Relaxed structures: CdCN2

In CdCN2, one Cd atom in 13 was replaced by Ca, Sr or Lu. All runs used one cell of 52 atoms, in which the atoms and the lattice relaxed.

CdCN2 (R-3m), relaxed in SOGGA (VASP):
{"group": "R-3m", "cell": {"a": 3.524, "c": 14.522}, "sites": [["C", "3b", 0, 0, 0.5], ["Cd", "3a", 0, 0, 0], ["N", "6c", 0, 0, 0.4149]]}

CdCN2 (R-3m), relaxed in r2SCAN+SOC (our DFT code):
{"group": "R-3m", "cell": {"a": 3.547, "c": 14.547}, "sites": [["C", "3b", 0, 0, 0.5], ["Cd", "3a", 0, 0, 0], ["N", "6c", 0, 0, 0.4156]]}

CdCN2 (R-3m), relaxed in CAM-B3LYP (our DFT code):
{"group": "R-3m", "cell": {"a": 3.569, "c": 14.517}, "sites": [["C", "3b", 0, 0, 0.5], ["Cd", "3a", 0, 0, 0], ["N", "6c", 0, 0, 0.4161]]}

Ca substituting for Cd in CdCN2 (R-3m), 1 in 13, relaxed in r2SCAN (our DFT code):
{"group": "R-3", "cell": {"a": 12.818, "c": 14.579}, "sites": [["C", "3b", 0, 0, 0.5], ["C", "18f", 0.0252, 0.4362, 0.1668], ["C", "18f", 0.0519, 0.8696, 0.8319], ["Ca", "3a", 0, 0, 0], ["Cd", "18f", 0.0244, 0.4345, 0.6672], ["Cd", "18f", 0.0508, 0.8716, 0.3337], ["N", "6c", 0, 0, 0.4158], ["N", "18f", 0.0251, 0.4358, 0.2511], ["N", "18f", 0.0253, 0.4368, 0.0826], ["N", "18f", 0.0509, 0.8713, 0.7477], ["N", "18f", 0.0524, 0.8688, 0.916]]}

Ca substituting for Cd in CdCN2 (R-3m), 1 in 13, relaxed in PBEsol (our DFT code):
{"group": "R-3", "cell": {"a": 12.739, "c": 14.538}, "sites": [["C", "3b", 0, 0, 0.5], ["C", "18f", 0.0251, 0.4362, 0.1668], ["C", "18f", 0.0519, 0.8695, 0.8318], ["Ca", "3a", 0, 0, 0], ["Cd", "18f", 0.0245, 0.4347, 0.6672], ["Cd", "18f", 0.0508, 0.8716, 0.3337], ["N", "6c", 0, 0, 0.4151], ["N", "18f", 0.025, 0.4357, 0.2518], ["N", "18f", 0.0253, 0.4368, 0.082], ["N", "18f", 0.051, 0.8713, 0.7469], ["N", "18f", 0.0524, 0.8686, 0.9165]]}

Ca substituting for Cd in CdCN2 (R-3m), 1 in 13, relaxed in SOGGA (VASP):
{"group": "R-3", "cell": {"a": 12.73, "c": 14.557}, "sites": [["C", "3b", 0, 0, 0.5], ["C", "18f", 0.0252, 0.4362, 0.1668], ["C", "18f", 0.0519, 0.8695, 0.8319], ["Ca", "3a", 0, 0, 0], ["Cd", "18f", 0.0245, 0.4347, 0.6672], ["Cd", "18f", 0.0508, 0.8716, 0.3337], ["N", "6c", 0, 0, 0.4151], ["N", "18f", 0.0251, 0.4357, 0.2518], ["N", "18f", 0.0253, 0.4368, 0.0819], ["N", "18f", 0.051, 0.8713, 0.7469], ["N", "18f", 0.0525, 0.8686, 0.9166]]}

Ca substituting for Cd in CdCN2 (R-3m), 1 in 13, relaxed in r2SCAN+SOC (our DFT code):
{"group": "R-3", "cell": {"a": 12.816, "c": 14.579}, "sites": [["C", "3b", 0, 0, 0.5], ["C", "18f", 0.0252, 0.4362, 0.1668], ["C", "18f", 0.0518, 0.8696, 0.8319], ["Ca", "3a", 0, 0, 0], ["Cd", "18f", 0.0244, 0.4345, 0.6672], ["Cd", "18f", 0.0508, 0.8716, 0.3337], ["N", "6c", 0, 0, 0.4158], ["N", "18f", 0.0251, 0.4358, 0.2511], ["N", "18f", 0.0253, 0.4368, 0.0826], ["N", "18f", 0.0509, 0.8713, 0.7476], ["N", "18f", 0.0524, 0.8688, 0.916]]}

Ca substituting for Cd in CdCN2 (R-3m), 1 in 13, relaxed in CAM-B3LYP (our DFT code):
{"group": "R-3", "cell": {"a": 12.894, "c": 14.549}, "sites": [["C", "3b", 0, 0, 0.5], ["C", "18f", 0.0251, 0.4362, 0.1669], ["C", "18f", 0.0517, 0.8696, 0.8319], ["Ca", "3a", 0, 0, 0], ["Cd", "18f", 0.0244, 0.4346, 0.6671], ["Cd", "18f", 0.0509, 0.8717, 0.3337], ["N", "6c", 0, 0, 0.4163], ["N", "18f", 0.0251, 0.4357, 0.2506], ["N", "18f", 0.0253, 0.4367, 0.0832], ["N", "18f", 0.051, 0.8712, 0.7481], ["N", "18f", 0.0521, 0.8688, 0.9154]]}

Ca substituting for Cd in CdCN2 (R-3m), 1 in 13, relaxed in HSE06 (our DFT code):
{"group": "R-3", "cell": {"a": 12.898, "c": 14.526}, "sites": [["C", "3b", 0, 0, 0.5], ["C", "18f", 0.0252, 0.5889, 0.1669], ["C", "18f", 0.0518, 0.1822, 0.8319], ["Ca", "3a", 0, 0, 0], ["Cd", "18f", 0.0243, 0.5898, 0.6671], ["Cd", "18f", 0.0508, 0.1792, 0.3336], ["N", "6c", 0, 0, 0.4158], ["N", "18f", 0.0251, 0.5893, 0.2511], ["N", "18f", 0.0253, 0.5885, 0.0826], ["N", "18f", 0.051, 0.1798, 0.7476], ["N", "18f", 0.0522, 0.1835, 0.9159]]}

Sr substituting for Cd in CdCN2 (R-3m), 1 in 13, relaxed in r2SCAN (our DFT code):
{"group": "R-3", "cell": {"a": 12.889, "c": 14.597}, "sites": [["C", "3b", 0, 0, 0.5], ["C", "18f", 0.0251, 0.4372, 0.1667], ["C", "18f", 0.053, 0.8659, 0.8304], ["Cd", "18f", 0.0214, 0.4316, 0.6678], ["Cd", "18f", 0.0498, 0.871, 0.334], ["N", "6c", 0, 0, 0.4159], ["N", "18f", 0.0246, 0.4358, 0.2509], ["N", "18f", 0.0253, 0.4389, 0.0826], ["N", "18f", 0.0497, 0.8714, 0.7464], ["N", "18f", 0.0558, 0.8612, 0.9141], ["Sr", "3a", 0, 0, 0]]}

Sr substituting for Cd in CdCN2 (R-3m), 1 in 13, relaxed in PBEsol (our DFT code):
{"group": "R-3", "cell": {"a": 12.807, "c": 14.555}, "sites": [["C", "3b", 0, 0, 0.5], ["C", "18f", 0.025, 0.4371, 0.1667], ["C", "18f", 0.053, 0.8658, 0.8303], ["Cd", "18f", 0.0217, 0.4319, 0.6679], ["Cd", "18f", 0.0499, 0.8711, 0.3341], ["N", "6c", 0, 0, 0.4152], ["N", "18f", 0.0246, 0.4358, 0.2515], ["N", "18f", 0.0252, 0.4388, 0.0819], ["N", "18f", 0.0499, 0.8714, 0.7457], ["N", "18f", 0.0557, 0.8613, 0.9147], ["Sr", "3a", 0, 0, 0]]}

Sr substituting for Cd in CdCN2 (R-3m), 1 in 13, relaxed in SOGGA (VASP):
{"group": "R-3", "cell": {"a": 12.797, "c": 14.574}, "sites": [["C", "3b", 0, 0, 0.5], ["C", "18f", 0.025, 0.4372, 0.1667], ["C", "18f", 0.0531, 0.8658, 0.8304], ["Cd", "18f", 0.0217, 0.4318, 0.6679], ["Cd", "18f", 0.0498, 0.871, 0.3341], ["N", "6c", 0, 0, 0.4152], ["N", "18f", 0.0246, 0.4358, 0.2516], ["N", "18f", 0.0252, 0.4388, 0.0819], ["N", "18f", 0.0498, 0.8714, 0.7457], ["N", "18f", 0.0559, 0.8612, 0.9148], ["Sr", "3a", 0, 0, 0]]}

Sr substituting for Cd in CdCN2 (R-3m), 1 in 13, relaxed in r2SCAN+SOC (our DFT code):
{"group": "R-3", "cell": {"a": 12.886, "c": 14.597}, "sites": [["C", "3b", 0, 0, 0.5], ["C", "18f", 0.025, 0.5878, 0.1667], ["C", "18f", 0.0529, 0.1871, 0.8304], ["Cd", "18f", 0.0214, 0.5897, 0.6678], ["Cd", "18f", 0.0498, 0.1788, 0.334], ["N", "6c", 0, 0, 0.4159], ["N", "18f", 0.0246, 0.5888, 0.2509], ["N", "18f", 0.0253, 0.5864, 0.0826], ["N", "18f", 0.0497, 0.1783, 0.7464], ["N", "18f", 0.0558, 0.1946, 0.9141], ["Sr", "3a", 0, 0, 0]]}

Sr substituting for Cd in CdCN2 (R-3m), 1 in 13, relaxed in CAM-B3LYP (our DFT code):
{"group": "R-3", "cell": {"a": 12.964, "c": 14.569}, "sites": [["C", "3b", 0, 0, 0.5], ["C", "18f", 0.025, 0.4371, 0.1667], ["C", "18f", 0.0528, 0.8659, 0.8304], ["Cd", "18f", 0.0215, 0.4318, 0.6678], ["Cd", "18f", 0.0501, 0.8712, 0.334], ["N", "6c", 0, 0, 0.4164], ["N", "18f", 0.0248, 0.4358, 0.2504], ["N", "18f", 0.0251, 0.4386, 0.0831], ["N", "18f", 0.0501, 0.8711, 0.7468], ["N", "18f", 0.0551, 0.8615, 0.9136], ["Sr", "3a", 0, 0, 0]]}

Sr substituting for Cd in CdCN2 (R-3m), 1 in 13, relaxed in HSE06 (our DFT code):
{"group": "R-3", "cell": {"a": 12.967, "c": 14.545}, "sites": [["C", "3b", 0, 0, 0.5], ["C", "18f", 0.0251, 0.4371, 0.1667], ["C", "18f", 0.0528, 0.8659, 0.8305], ["Cd", "18f", 0.0214, 0.4317, 0.6678], ["Cd", "18f", 0.05, 0.8712, 0.334], ["N", "6c", 0, 0, 0.4159], ["N", "18f", 0.0248, 0.4358, 0.2509], ["N", "18f", 0.0252, 0.4386, 0.0826], ["N", "18f", 0.05, 0.8712, 0.7464], ["N", "18f", 0.0552, 0.8616, 0.9142], ["Sr", "3a", 0, 0, 0]]}

Lu substituting for Cd in CdCN2 (R-3m), 1 in 13, relaxed in r2SCAN (our DFT code):
{"group": "R-3", "cell": {"a": 12.81, "c": 14.617}, "sites": [["C", "3b", 0, 0, 0.5], ["C", "18f", 0.0234, 0.5879, 0.1675], ["C", "18f", 0.0504, 0.1757, 0.8324], ["Cd", "18f", 0.0245, 0.5905, 0.6674], ["Cd", "18f", 0.0513, 0.1799, 0.3353], ["Lu", "3a", 0, 0, 0], ["N", "6c", 0, 0, 0.4158], ["N", "18f", 0.0233, 0.5875, 0.2518], ["N", "18f", 0.0237, 0.5884, 0.0835], ["N", "18f", 0.0493, 0.1709, 0.9167], ["N", "18f", 0.0516, 0.1804, 0.7488]]}

Lu substituting for Cd in CdCN2 (R-3m), 1 in 13, relaxed in PBEsol (our DFT code):
{"group": "R-3", "cell": {"a": 12.727, "c": 14.581}, "sites": [["C", "3b", 0, 0, 0.5], ["C", "18f", 0.023, 0.4354, 0.1676], ["C", "18f", 0.0504, 0.8745, 0.832], ["Cd", "18f", 0.0247, 0.4342, 0.6675], ["Cd", "18f", 0.0513, 0.8714, 0.3353], ["Lu", "3a", 0, 0, 0], ["N", "6c", 0, 0, 0.4152], ["N", "18f", 0.0229, 0.4356, 0.2525], ["N", "18f", 0.0235, 0.4352, 0.083], ["N", "18f", 0.0493, 0.8782, 0.9169], ["N", "18f", 0.0516, 0.8711, 0.7478]]}

Lu substituting for Cd in CdCN2 (R-3m), 1 in 13, relaxed in SOGGA (VASP):
{"group": "R-3", "cell": {"a": 12.711, "c": 14.605}, "sites": [["C", "3b", 0, 0, 0.5], ["C", "18f", 0.0231, 0.5877, 0.1676], ["C", "18f", 0.0505, 0.1759, 0.832], ["Cd", "18f", 0.0249, 0.5906, 0.6675], ["Cd", "18f", 0.0514, 0.1799, 0.3353], ["Lu", "3a", 0, 0, 0], ["N", "6c", 0, 0, 0.4152], ["N", "18f", 0.023, 0.5873, 0.2525], ["N", "18f", 0.0235, 0.5884, 0.0829], ["N", "18f", 0.0494, 0.1712, 0.917], ["N", "18f", 0.0517, 0.1805, 0.7478]]}

Lu substituting for Cd in CdCN2 (R-3m), 1 in 13, relaxed in r2SCAN+SOC (our DFT code):
{"group": "R-3", "cell": {"a": 12.807, "c": 14.616}, "sites": [["C", "3b", 0, 0, 0.5], ["C", "18f", 0.0234, 0.5879, 0.1675], ["C", "18f", 0.0504, 0.1756, 0.8324], ["Cd", "18f", 0.0245, 0.5905, 0.6674], ["Cd", "18f", 0.0513, 0.1799, 0.3352], ["Lu", "3a", 0, 0, 0], ["N", "6c", 0, 0, 0.4158], ["N", "18f", 0.0234, 0.5876, 0.2518], ["N", "18f", 0.0237, 0.5885, 0.0835], ["N", "18f", 0.0493, 0.1708, 0.9168], ["N", "18f", 0.0516, 0.1804, 0.7488]]}

Lu substituting for Cd in CdCN2 (R-3m), 1 in 13, relaxed in HSE06 (our DFT code):
{"group": "R-3", "cell": {"a": 12.937, "c": 14.525}, "sites": [["C", "3b", 0, 0, 0.5], ["C", "18f", 0.024, 0.5878, 0.1676], ["C", "18f", 0.0498, 0.1749, 0.8324], ["Cd", "18f", 0.0239, 0.5903, 0.6672], ["Cd", "18f", 0.0512, 0.1799, 0.3353], ["Lu", "3a", 0, 0, 0], ["N", "6c", 0, 0, 0.4157], ["N", "18f", 0.0239, 0.5878, 0.252], ["N", "18f", 0.024, 0.5881, 0.0833], ["N", "18f", 0.049, 0.1709, 0.917], ["N", "18f", 0.0511, 0.1796, 0.7486]]}
